Tetragonal Fe5Co3Mn2 from first principles

Fe5Co3Mn2 was built from Fe5Co3Pt2 (P4/mmm; itself made from CoFe by substitution) by replacing Pt by Mn.

We optimised the atoms and lattice with plane-wave PBEsol in VASP, keeping the symmetry. We then ran all-electron LDA (FLEUR) on the result. For comparison we relaxed it with the machine-learned potential PET-OMat-S.

Computing times, on virtual CPUs of a shared server
Method | k-points | One run
PBEsol (VASP) | 11×11×2 | not given
LDA (FLEUR) | 11×11×2 | 13 min on 4 CPUs
PET-OMat-S | n/a | under 1 s on 1 CPU
One run is the wall time to compute the 10-atom cell from scratch, at fixed geometry with those k-points, plus any analysis of its bands, orbitals and charges, which differs between methods.

The density of states is a broadened average over interpolated bands, and can be 20% or more from the value at the Fermi level itself. The formation energy's elemental references include antiferromagnetic fcc Mn. The spins were started parallel, and another order may lie lower.

The crystal is tetragonal (P4/mmm). Its primitive cell in extended XYZ format, in Å:
10
Lattice="-2.7857 0 0 0 -2.7857 0 0 0 13.9818" pbc="T T T"
Fe 0 0 11.209
Fe 0 0 0
Fe 0 0 2.772
Fe 0 0 5.583
Fe 0 0 8.399
Co -1.393 -1.393 4.183
Co -1.393 -1.393 6.991
Co -1.393 -1.393 9.799
Mn -1.393 -1.393 12.615
Mn -1.393 -1.393 1.367

Property | Method and value
Formation energy (eV/atom) | PBEsol gives 0.035, PET-OMat-S gives 0.008
Spin moment per atom (μB) | PBEsol gives 1.95, LDA gives 1.85
Volume per atom (Å³) | PBEsol gives 10.85, PET-OMat-S gives 11.35
Bulk modulus (GPa) | PET-OMat-S gives 182
Density of states at E_F (states/eV per atom) | PBEsol gives 0.98, LDA gives 1.18

It has no band gap in PBEsol, and the states at the Fermi level are mainly Fe d and Mn d. Local-orbital PBE in the program CP2K has no result, as it didn't converge within the allowed steps.

At 0 K, PET-OMat-S finds no imaginary vibration in a supercell of 40 atoms. In PBEsol it is unstable against its elements.